Relaxed structures: CaSi

The amount of Sb in CaSi was varied, by putting it in place of one Si atom in cells of 32, 16 and 8 atoms. In each cell the atoms and the lattice relaxed.

CaSi (Cmcm), relaxed in r2SCAN+D3(BJ) (GPAW):
{"group": "Cmcm", "cell": {"a": 4.522, "b": 10.635, "c": 3.886}, "sites": [["Ca", "4c", 0, 0.1388, 0.75], ["Si", "4c", 0, 0.431, 0.75]]}

CaSi (Cmcm), relaxed in PBE+D3 (CP2K):
{"group": "Cmcm", "cell": {"a": 4.538, "b": 10.712, "c": 3.88}, "sites": [["Ca", "4c", 0, 0.14, 0.75], ["Si", "4c", 0, 0.4309, 0.75]]}

Sb substituting for Si in CaSi (Cmcm), 6.25% Sb, relaxed in PBEsol (VASP):
{"group": "Fmm2", "cell": {"a": 8.986, "b": 15.526, "c": 21.466}, "sites": [["Ca", "4a", 0, 0, 0.2487], ["Ca", "4a", 0, 0, 0.7429], ["Ca", "8b", 0.25, 0.25, 0.4916], ["Ca", "8c", 0, 0.1253, 0.8812], ["Ca", "8c", 0, 0.1264, 0.383], ["Ca", "8c", 0, 0.2477, 0.2426], ["Ca", "8d", 0.2499, 0, 0.492], ["Ca", "16e", 0.2436, 0.128, 0.6329], ["Sb", "4a", 0, 0, 0.1052], ["Si", "4a", 0, 0, 0.5971], ["Si", "8b", 0.25, 0.25, 0.3465], ["Si", "8c", 0, 0.1251, 0.5278], ["Si", "8c", 0, 0.1317, 0.0225], ["Si", "8c", 0, 0.2493, 0.096], ["Si", "8d", 0.249, 0, 0.8472], ["Si", "16e", 0.2493, 0.1251, 0.7783]]}

Sb substituting for Si in CaSi (Cmcm), 6.25% Sb, relaxed in PBE+D3 (CP2K):
{"group": "Fmm2", "cell": {"a": 9.095, "b": 15.592, "c": 21.57}, "sites": [["Ca", "4a", 0, 0, 0.2492], ["Ca", "4a", 0, 0, 0.7424], ["Ca", "8b", 0.25, 0.25, 0.4914], ["Ca", "8c", 0, 0.1253, 0.8814], ["Ca", "8c", 0, 0.1266, 0.3835], ["Ca", "8c", 0, 0.2474, 0.2421], ["Ca", "8d", 0.2491, 0, 0.9919], ["Ca", "16e", 0.2442, 0.1282, 0.6331], ["Sb", "4a", 0, 0, 0.1066], ["Si", "4a", 0, 0, 0.5972], ["Si", "8b", 0.25, 0.25, 0.3463], ["Si", "8c", 0, 0.1247, 0.5279], ["Si", "8c", 0, 0.1324, 0.0222], ["Si", "8c", 0, 0.2498, 0.0957], ["Si", "8d", 0.2489, 0, 0.8472], ["Si", "16e", 0.2493, 0.1252, 0.7782]]}

Sb substituting for Si in CaSi (Cmcm), 12.5% Sb, relaxed in PBEsol (VASP):
16
Lattice="2.2564 5.3915 3.8972 -2.2564 -5.3915 3.8972 9.0348 -0.004 0" pbc="T T T"
Si 2.27 -0.851 0.843
Si 6.782 -0.751 0.989
Ca 0.011 -1.534 2.923
Ca 4.509 -1.499 2.923
Si 6.775 0.734 2.923
Sb 2.244 0.896 2.923
Ca 6.81 3.873 2.923
Ca 2.229 3.985 2.923
Ca 2.306 -3.886 4.844
Ca 6.726 -3.88 4.824
Si 6.782 -0.751 4.857
Ca 4.562 1.506 4.899
Ca 8.982 1.511 4.919
Si 2.27 -0.851 5.003
Si 2.263 0.741 6.82
Si 6.758 0.725 6.82

Sb substituting for Si in CaSi (Cmcm), 12.5% Sb, relaxed in PBE+D3 (CP2K):
16
Lattice="2.2783 5.4194 3.9157 -2.2783 -5.4194 3.9157 9.1249 -0.0049 0" pbc="T T T"
Si 2.289 -0.863 0.841
Si 6.85 -0.755 0.994
Ca 0.018 -1.554 2.937
Ca 4.547 -1.511 2.937
Si 6.844 0.733 2.937
Sb 2.268 0.923 2.937
Ca 6.875 3.881 2.937
Ca 2.251 4.011 2.937
Ca 6.798 -3.894 4.846
Ca 2.326 -3.901 4.866
Si 6.85 -0.755 4.879
Ca 4.604 1.518 4.923
Ca 9.076 1.526 4.943
Si 2.289 -0.863 5.033
Si 2.289 0.735 6.852
Si 6.826 0.728 6.852

Sb substituting for Si in CaSi (Cmcm), 25% Sb, relaxed in PBEsol (VASP):
8
Lattice="-2.2724 -5.4543 0 -4.5383 -0.0028 -3.9514 4.5383 0.0028 -3.9514" pbc="T T T"
Ca -2.261 -3.915 -6.879
Si -4.543 -4.717 -4.939
Sb 0.042 -4.556 -4.939
Ca 0.043 -1.427 -4.939
Si -2.294 -0.864 -3.133
Ca -2.261 -3.915 -3
Si 2.245 -0.862 -2.794
Ca -0.061 -1.561 -0.988

Sb substituting for Si in CaSi (Cmcm), 25% Sb, relaxed in r2SCAN+D3(BJ) (GPAW):
8
Lattice="-2.2827 -5.464 0 -4.5596 -0.0026 -3.9786 4.5596 0.0026 -3.9786" pbc="T T T"
Ca -2.271 -3.927 -6.922
Si -4.567 -4.738 -4.973
Sb 0.045 -4.555 -4.973
Ca 0.044 -1.425 -4.973
Si -2.304 -0.865 -3.161
Ca -2.271 -3.927 -3.025
Si 2.255 -0.863 -2.806
Ca -0.062 -1.558 -0.995

Sb substituting for Si in CaSi (Cmcm), 25% Sb, relaxed in PBE+D3 (CP2K):
8
Lattice="-2.2921 -5.4839 0 -4.5737 -0.0045 -3.9799 4.5737 0.0045 -3.9799" pbc="T T T"
Ca -2.28 -3.932 -6.927
Si -4.584 -4.754 -4.975
Sb 0.042 -4.557 -4.975
Ca 0.051 -1.425 -4.975
Si -2.311 -0.879 -3.169
Ca -2.28 -3.932 -3.023
Si 2.263 -0.874 -2.801
Ca -0.07 -1.582 -0.995
